Relaxed structures: CdHg4Se3Te2

In CdHg4Se3Te2, one Se atom in 9 (site 1 of 3) was replaced by Cl or Bi. All runs used one cell of 30 atoms, in which the atoms and the lattice relaxed.

CdHg4Se3Te2 (C2), relaxed in r2SCAN:
{"group": "C2", "cell": {"a": 6.352, "b": 31.466, "c": 4.493, "beta": 134.97}, "sites": [["Cd", "2a", 0, 0.5028, 0], ["Hg", "2a", 0, 0.0973, 0], ["Hg", "2a", 0, 0.3002, 0], ["Hg", "2a", 0, 0.7054, 0], ["Hg", "2a", 0, 0.8948, 0], ["Se", "2b", 0, 0.0492, 0.5], ["Se", "2b", 0, 0.2529, 0.5], ["Se", "2b", 0, 0.8472, 0.5], ["Te", "2b", 0, 0.4489, 0.5], ["Te", "2b", 0, 0.6512, 0.5]]}

CdHg4Se3Te2 (C2), relaxed in PBEsol:
{"group": "C2", "cell": {"a": 6.292, "b": 31.216, "c": 4.45, "beta": 134.95}, "sites": [["Cd", "2a", 0, 0.5028, 0], ["Hg", "2a", 0, 0.0972, 0], ["Hg", "2a", 0, 0.3002, 0], ["Hg", "2a", 0, 0.7053, 0], ["Hg", "2a", 0, 0.8949, 0], ["Se", "2b", 0, 0.0493, 0.5], ["Se", "2b", 0, 0.2528, 0.5], ["Se", "2b", 0, 0.8473, 0.5], ["Te", "2b", 0, 0.4489, 0.5], ["Te", "2b", 0, 0.6512, 0.5]]}

Cl substituting for Se (site 1 of 3) in CdHg4Se3Te2 (C2), 1 in 9, relaxed in r2SCAN:
30
Lattice="4.5387 4.5227 0 9.0625 -4.5078 0 -2.2693 -2.2614 -15.7604" pbc="T T T"
Te 6.786 -4.497 -14.162
Te 2.267 0.002 -14.181
Te 6.81 -0.006 -14.162
Hg 2.242 -2.253 -12.498
Hg 2.292 2.258 -12.498
Hg 6.798 -2.251 -12.44
Se -0.002 -2.259 -10.952
Se 4.498 -2.283 -10.973
Se 9.098 -2.22 -10.973
Hg 8.94 -4.473 -9.636
Hg 4.656 -0.029 -9.636
Hg 9.067 0.01 -9.446
Se 6.81 -4.499 -7.999
Cl 2.267 0.002 -7.959
Se 6.786 -0.003 -7.999
Hg 6.798 -2.251 -6.51
Hg 11.283 -1.989 -6.288
Hg 6.851 2.009 -6.288
Te 4.536 2.264 -4.755
Te 9.014 -2.295 -4.739
Te 4.583 -2.208 -4.739
Hg 9.067 0.01 -3.086
Hg 0.022 -0.036 -2.98
Hg 4.512 0.041 -2.98
Se 6.815 0.003 -1.559
Se 11.32 0.016 -1.559
Se 2.267 0.002 -1.503
Cd 6.798 -2.251 -0.102
Cd 11.315 -2.217 -0.082
Cd 6.82 2.237 -0.082

Cl substituting for Se (site 1 of 3) in CdHg4Se3Te2 (C2), 1 in 9, relaxed in PBEsol:
30
Lattice="4.4898 4.4697 0 8.9738 -4.4639 0 -2.2449 -2.2349 -15.6463" pbc="T T T"
Te 6.721 -4.451 -14.062
Te 2.244 0.001 -14.083
Te 6.74 -0.011 -14.062
Hg 2.226 -2.23 -12.408
Hg 6.731 -2.231 -12.35
Hg 2.262 2.232 -12.408
Se 4.456 -2.258 -10.898
Se -0.001 -2.234 -10.885
Se 9.006 -2.204 -10.898
Hg 8.843 -4.436 -9.548
Hg 4.619 -0.025 -9.548
Hg 8.976 0.004 -9.386
Se 6.736 -4.454 -7.93
Cl 2.244 0.001 -7.894
Se 6.725 -0.008 -7.93
Hg 6.731 -2.231 -6.444
Hg 2.281 -2.444 -6.264
Hg 11.181 -2.017 -6.264
Te 8.93 -2.271 -4.706
Te 4.532 -2.191 -4.706
Te 4.489 2.236 -4.716
Hg 8.976 0.004 -3.055
Hg 0.014 -0.027 -2.964
Hg 4.473 0.029 -2.964
Se 2.244 0.001 -1.501
Se 6.747 -0.001 -1.547
Se 11.205 0.009 -1.547
Cd 6.731 -2.231 -0.094
Cd 11.203 -2.205 -0.08
Cd 6.748 2.213 -0.08

Bi substituting for Se (site 1 of 3) in CdHg4Se3Te2 (C2), 1 in 9, relaxed in r2SCAN:
30
Lattice="4.512 4.5171 0 9.0191 -4.5121 0 -2.256 -2.2585 -15.8594" pbc="T T T"
Te 6.77 -4.532 -14.266
Te 6.76 0.021 -14.266
Te 2.255 0.001 -14.249
Hg 6.765 -2.255 -12.611
Hg 11.235 -2.262 -12.538
Hg 2.294 -2.249 -12.538
Se -0.001 -2.258 -11.11
Se 4.545 -2.266 -11.067
Se 8.984 -2.244 -11.067
Hg 8.947 -4.538 -9.552
Hg 4.582 0.027 -9.552
Hg 9.021 0.003 -9.592
Se 6.705 -4.435 -8.026
Se 6.824 -0.076 -8.026
Bi 2.255 0.001 -7.983
Hg 2.25 -2.396 -6.491
Hg 11.279 -2.114 -6.491
Hg 6.765 -2.255 -6.439
Te 4.506 -2.308 -4.739
Te 9.023 -2.203 -4.739
Te 4.511 2.259 -4.735
Hg 9.043 -4.484 -3.088
Hg 4.486 -0.027 -3.088
Hg 9.021 0.003 -2.96
Se 2.255 0.001 -1.546
Se 6.733 0.006 -1.537
Se 11.308 0.001 -1.537
Cd 6.765 -2.255 -0.088
Cd 2.27 2.25 -0.091
Cd 6.753 2.269 -0.091

Bi substituting for Se (site 1 of 3) in CdHg4Se3Te2 (C2), 1 in 9, relaxed in PBEsol:
30
Lattice="4.4667 4.4671 0 8.9335 -4.4673 0 -2.2333 -2.2336 -15.7525" pbc="T T T"
Te 6.707 -4.488 -14.173
Te 2.233 0 -14.156
Te 6.693 0.021 -14.173
Hg 2.263 -2.225 -12.454
Hg 6.7 -2.234 -12.529
Hg 11.137 -2.243 -12.454
Se 0 -2.234 -11.029
Se 4.502 -2.248 -11
Se 8.898 -2.219 -11
Hg 8.854 -4.479 -9.502
Hg 4.547 0.011 -9.502
Hg 8.933 0 -9.514
Se 6.647 -4.402 -7.968
Se 6.753 -0.065 -7.968
Bi 2.233 0 -7.936
Hg 2.231 -2.368 -6.423
Hg 6.7 -2.234 -6.409
Hg 11.169 -2.099 -6.423
Te 4.47 -2.28 -4.711
Te 8.93 -2.187 -4.711
Te 4.467 2.234 -4.701
Hg 8.949 -4.441 -3.056
Hg 4.451 -0.027 -3.056
Hg 8.933 0 -2.952
Se 2.233 0 -1.542
Se 6.673 0.003 -1.529
Se 11.194 -0.003 -1.529
Cd 6.7 -2.234 -0.083
Cd 2.247 2.223 -0.088
Cd 6.687 2.244 -0.088
